Relaxed structures from a DFT study of GaAs (F-43m) with Be on 3.7% of the Ga sites (8.1×10²⁰ cm⁻³); periodic array of neutral dopants, at the undoped r2SCAN lattice

They can include metastable forms, forms that only their symmetry keeps from distorting, and reference structures, such as a clean host or a free molecule. Many lattices were held, and may come from another functional.

A doped cell (BeGa26As27), relaxed in r2SCAN on the undoped crystal's lattice:
{"group": "F-43m", "cell": {"a": 17.004}, "sites": [["As", "4c", 0.25, 0.25, 0.25], ["As", "16e", 0.0783, 0.0783, 0.9217], ["As", "16e", 0.0834, 0.0834, 0.5834], ["As", "24g", 0.0828, 0.25, 0.75], ["As", "48h", 0.0834, 0.0834, 0.2494], ["Be", "4a", 0, 0, 0], ["Ga", "16e", 0.1665, 0.1665, 0.3335], ["Ga", "16e", 0.1669, 0.1669, 0.6669], ["Ga", "24f", 0, 0, 0.3329], ["Ga", "48h", 0.0017, 0.1648, 0.8352]]}
